Relaxed structures: Ti2VSi3

Hydrostatic pressure was applied to Ti2VSi3. The atoms and the lattice relaxed at each pressure.

Ti2VSi3 (Amm2), relaxed in optB86b-vdW (VASP):
{"group": "Amm2", "cell": {"a": 3.558, "b": 3.758, "c": 12.494}, "sites": [["Si", "2a", 0, 0, 0.4227], ["Si", "2a", 0, 0, 0.7408], ["Si", "2b", 0.5, 0, 0.5864], ["Ti", "2a", 0, 0, 0.0847], ["Ti", "2b", 0.5, 0, 0.9079], ["V", "2b", 0.5, 0, 0.2576]]}

Ti2VSi3 (Amm2), relaxed in mBEEF (VASP):
{"group": "Amm2", "cell": {"a": 3.563, "b": 3.721, "c": 12.472}, "sites": [["Si", "2a", 0, 0, 0.4211], ["Si", "2a", 0, 0, 0.7403], ["Si", "2b", 0.5, 0, 0.5891], ["Ti", "2a", 0, 0, 0.0834], ["Ti", "2b", 0.5, 0, 0.9086], ["V", "2b", 0.5, 0, 0.2574]]}

Ti2VSi3 (Amm2), relaxed in r2SCAN+D3(BJ)-ATM (our DFT code):
{"group": "Amm2", "cell": {"a": 3.551, "b": 3.729, "c": 12.392}, "sites": [["Si", "2a", 0, 0, 0.4222], ["Si", "2a", 0, 0, 0.7404], ["Si", "2b", 0.5, 0, 0.5875], ["Ti", "2a", 0, 0, 0.0841], ["Ti", "2b", 0.5, 0, 0.9085], ["V", "2b", 0.5, 0, 0.2573]]}

Ti2VSi3 (Amm2), relaxed in HSE06 (our DFT code):
{"group": "Amm2", "cell": {"a": 3.56, "b": 3.711, "c": 12.516}, "sites": [["Si", "2a", 0, 0, 0.4214], ["Si", "2a", 0, 0, 0.7387], ["Si", "2b", 0.5, 0, 0.5888], ["Ti", "2a", 0, 0, 0.0823], ["Ti", "2b", 0.5, 0, 0.908], ["V", "2b", 0.5, 0, 0.2609]]}

Ti2VSi3 (Amm2), relaxed in HISS (our DFT code):
{"group": "Amm2", "cell": {"a": 3.542, "b": 3.69, "c": 12.518}, "sites": [["Si", "2a", 0, 0, 0.4223], ["Si", "2a", 0, 0, 0.7378], ["Si", "2b", 0.5, 0, 0.5876], ["Ti", "2a", 0, 0, 0.0821], ["Ti", "2b", 0.5, 0, 0.9078], ["V", "2b", 0.5, 0, 0.2624]]}

Ti2VSi3 (Amm2), at 4 GPa, relaxed in r2SCAN (our DFT code):
{"group": "Amm2", "cell": {"a": 3.541, "b": 3.716, "c": 12.321}, "sites": [["Si", "2a", 0, 0, 0.422], ["Si", "2a", 0, 0, 0.7408], ["Si", "2b", 0.5, 0, 0.5873], ["Ti", "2a", 0, 0, 0.0842], ["Ti", "2b", 0.5, 0, 0.9089], ["V", "2b", 0.5, 0, 0.2568]]}

Ti2VSi3 (Amm2), at 4 GPa, relaxed in PBEsol (our DFT code):
{"group": "Amm2", "cell": {"a": 3.519, "b": 3.709, "c": 12.245}, "sites": [["Si", "2a", 0, 0, 0.4218], ["Si", "2a", 0, 0, 0.7419], ["Si", "2b", 0.5, 0, 0.5864], ["Ti", "2a", 0, 0, 0.0848], ["Ti", "2b", 0.5, 0, 0.9091], ["V", "2b", 0.5, 0, 0.2561]]}

Ti2VSi3 (Amm2), at 4 GPa, relaxed in mBEEF (VASP):
{"group": "Amm2", "cell": {"a": 3.539, "b": 3.695, "c": 12.346}, "sites": [["Si", "2a", 0, 0, 0.4209], ["Si", "2a", 0, 0, 0.7405], ["Si", "2b", 0.5, 0, 0.5887], ["Ti", "2a", 0, 0, 0.0835], ["Ti", "2b", 0.5, 0, 0.909], ["V", "2b", 0.5, 0, 0.2573]]}

Ti2VSi3 (Amm2), at 4 GPa, relaxed in r2SCAN+D3(BJ)-ATM (our DFT code):
{"group": "Amm2", "cell": {"a": 3.531, "b": 3.702, "c": 12.26}, "sites": [["Si", "2a", 0, 0, 0.4217], ["Si", "2a", 0, 0, 0.7411], ["Si", "2b", 0.5, 0, 0.5873], ["Ti", "2a", 0, 0, 0.0842], ["Ti", "2b", 0.5, 0, 0.9092], ["V", "2b", 0.5, 0, 0.2565]]}

Ti2VSi3 (Amm2), at 4 GPa, relaxed in HSE06 (our DFT code):
{"group": "Amm2", "cell": {"a": 3.542, "b": 3.684, "c": 12.371}, "sites": [["Si", "2a", 0, 0, 0.4209], ["Si", "2a", 0, 0, 0.7393], ["Si", "2b", 0.5, 0, 0.5889], ["Ti", "2a", 0, 0, 0.0823], ["Ti", "2b", 0.5, 0, 0.9087], ["V", "2b", 0.5, 0, 0.2599]]}

Ti2VSi3 (Amm2), at 4 GPa, relaxed in HISS (our DFT code):
{"group": "Amm2", "cell": {"a": 3.524, "b": 3.666, "c": 12.375}, "sites": [["Si", "2a", 0, 0, 0.4218], ["Si", "2a", 0, 0, 0.7383], ["Si", "2b", 0.5, 0, 0.5881], ["Ti", "2a", 0, 0, 0.0821], ["Ti", "2b", 0.5, 0, 0.9083], ["V", "2b", 0.5, 0, 0.2614]]}

Ti2VSi3 (Amm2), at 8 GPa, relaxed in r2SCAN (our DFT code):
{"group": "Amm2", "cell": {"a": 3.522, "b": 3.691, "c": 12.2}, "sites": [["Si", "2a", 0, 0, 0.4215], ["Si", "2a", 0, 0, 0.7414], ["Si", "2b", 0.5, 0, 0.5872], ["Ti", "2a", 0, 0, 0.0843], ["Ti", "2b", 0.5, 0, 0.9095], ["V", "2b", 0.5, 0, 0.2561]]}

Ti2VSi3 (Amm2), at 8 GPa, relaxed in PBEsol (our DFT code):
{"group": "Amm2", "cell": {"a": 3.499, "b": 3.684, "c": 12.132}, "sites": [["Si", "2a", 0, 0, 0.4214], ["Si", "2a", 0, 0, 0.7424], ["Si", "2b", 0.5, 0, 0.5863], ["Ti", "2a", 0, 0, 0.0848], ["Ti", "2b", 0.5, 0, 0.9096], ["V", "2b", 0.5, 0, 0.2556]]}

Ti2VSi3 (Amm2), at 8 GPa, relaxed in mBEEF (VASP):
{"group": "Amm2", "cell": {"a": 3.516, "b": 3.672, "c": 12.231}, "sites": [["Si", "2a", 0, 0, 0.4206], ["Si", "2a", 0, 0, 0.7406], ["Si", "2b", 0.5, 0, 0.5883], ["Ti", "2a", 0, 0, 0.0837], ["Ti", "2b", 0.5, 0, 0.9096], ["V", "2b", 0.5, 0, 0.2572]]}

Ti2VSi3 (Amm2), at 8 GPa, relaxed in r2SCAN+D3(BJ)-ATM (our DFT code):
{"group": "Amm2", "cell": {"a": 3.512, "b": 3.677, "c": 12.143}, "sites": [["Si", "2a", 0, 0, 0.4213], ["Si", "2a", 0, 0, 0.7417], ["Si", "2b", 0.5, 0, 0.5871], ["Ti", "2a", 0, 0, 0.0843], ["Ti", "2b", 0.5, 0, 0.9098], ["V", "2b", 0.5, 0, 0.2559]]}

Ti2VSi3 (Amm2), at 8 GPa, relaxed in HSE06 (our DFT code):
{"group": "Amm2", "cell": {"a": 3.526, "b": 3.658, "c": 12.246}, "sites": [["Si", "2a", 0, 0, 0.4205], ["Si", "2a", 0, 0, 0.7399], ["Si", "2b", 0.5, 0, 0.5888], ["Ti", "2a", 0, 0, 0.0824], ["Ti", "2b", 0.5, 0, 0.9093], ["V", "2b", 0.5, 0, 0.2591]]}

Ti2VSi3 (Amm2), at 8 GPa, relaxed in HISS (our DFT code):
{"group": "Amm2", "cell": {"a": 3.51, "b": 3.641, "c": 12.242}, "sites": [["Si", "2a", 0, 0, 0.4211], ["Si", "2a", 0, 0, 0.7389], ["Si", "2b", 0.5, 0, 0.5886], ["Ti", "2a", 0, 0, 0.082], ["Ti", "2b", 0.5, 0, 0.909], ["V", "2b", 0.5, 0, 0.2604]]}

Ti2VSi3 (Amm2), at 12 GPa, relaxed in r2SCAN (our DFT code):
{"group": "Amm2", "cell": {"a": 3.505, "b": 3.667, "c": 12.093}, "sites": [["Si", "2a", 0, 0, 0.4211], ["Si", "2a", 0, 0, 0.742], ["Si", "2b", 0.5, 0, 0.5871], ["Ti", "2a", 0, 0, 0.0843], ["Ti", "2b", 0.5, 0, 0.91], ["V", "2b", 0.5, 0, 0.2556]]}

Ti2VSi3 (Amm2), at 12 GPa, relaxed in PBEsol (our DFT code):
{"group": "Amm2", "cell": {"a": 3.48, "b": 3.662, "c": 12.034}, "sites": [["Si", "2a", 0, 0, 0.4211], ["Si", "2a", 0, 0, 0.7427], ["Si", "2b", 0.5, 0, 0.5863], ["Ti", "2a", 0, 0, 0.0848], ["Ti", "2b", 0.5, 0, 0.91], ["V", "2b", 0.5, 0, 0.2551]]}

Ti2VSi3 (Amm2), at 12 GPa, relaxed in optB86b-vdW (VASP):
{"group": "Amm2", "cell": {"a": 3.495, "b": 3.68, "c": 12.117}, "sites": [["Si", "2a", 0, 0, 0.4216], ["Si", "2a", 0, 0, 0.7423], ["Si", "2b", 0.5, 0, 0.5862], ["Ti", "2a", 0, 0, 0.0847], ["Ti", "2b", 0.5, 0, 0.9097], ["V", "2b", 0.5, 0, 0.2556]]}

Ti2VSi3 (Amm2), at 12 GPa, relaxed in mBEEF (VASP):
{"group": "Amm2", "cell": {"a": 3.498, "b": 3.65, "c": 12.119}, "sites": [["Si", "2a", 0, 0, 0.4201], ["Si", "2a", 0, 0, 0.7409], ["Si", "2b", 0.5, 0, 0.5879], ["Ti", "2a", 0, 0, 0.0838], ["Ti", "2b", 0.5, 0, 0.9104], ["V", "2b", 0.5, 0, 0.2568]]}

Ti2VSi3 (Amm2), at 12 GPa, relaxed in r2SCAN+D3(BJ)-ATM (our DFT code):
{"group": "Amm2", "cell": {"a": 3.495, "b": 3.654, "c": 12.039}, "sites": [["Si", "2a", 0, 0, 0.4208], ["Si", "2a", 0, 0, 0.7422], ["Si", "2b", 0.5, 0, 0.587], ["Ti", "2a", 0, 0, 0.0843], ["Ti", "2b", 0.5, 0, 0.9103], ["V", "2b", 0.5, 0, 0.2553]]}

Ti2VSi3 (Amm2), at 12 GPa, relaxed in HSE06 (our DFT code):
{"group": "Amm2", "cell": {"a": 3.509, "b": 3.635, "c": 12.13}, "sites": [["Si", "2a", 0, 0, 0.4202], ["Si", "2a", 0, 0, 0.7405], ["Si", "2b", 0.5, 0, 0.5886], ["Ti", "2a", 0, 0, 0.0826], ["Ti", "2b", 0.5, 0, 0.9098], ["V", "2b", 0.5, 0, 0.2583]]}

Ti2VSi3 (Amm2), at 12 GPa, relaxed in HISS (our DFT code):
{"group": "Amm2", "cell": {"a": 3.497, "b": 3.618, "c": 12.126}, "sites": [["Si", "2a", 0, 0, 0.4205], ["Si", "2a", 0, 0, 0.7395], ["Si", "2b", 0.5, 0, 0.5887], ["Ti", "2a", 0, 0, 0.082], ["Ti", "2b", 0.5, 0, 0.9096], ["V", "2b", 0.5, 0, 0.2595]]}

Ti2VSi3 (Amm2), at 12 GPa, relaxed in LDA (CP2K):
{"group": "Amm2", "cell": {"a": 3.451, "b": 3.637, "c": 11.959}, "sites": [["Si", "2a", 0, 0, 0.4212], ["Si", "2a", 0, 0, 0.7425], ["Si", "2b", 0.5, 0, 0.5865], ["Ti", "2a", 0, 0, 0.0847], ["Ti", "2b", 0.5, 0, 0.91], ["V", "2b", 0.5, 0, 0.2551]]}
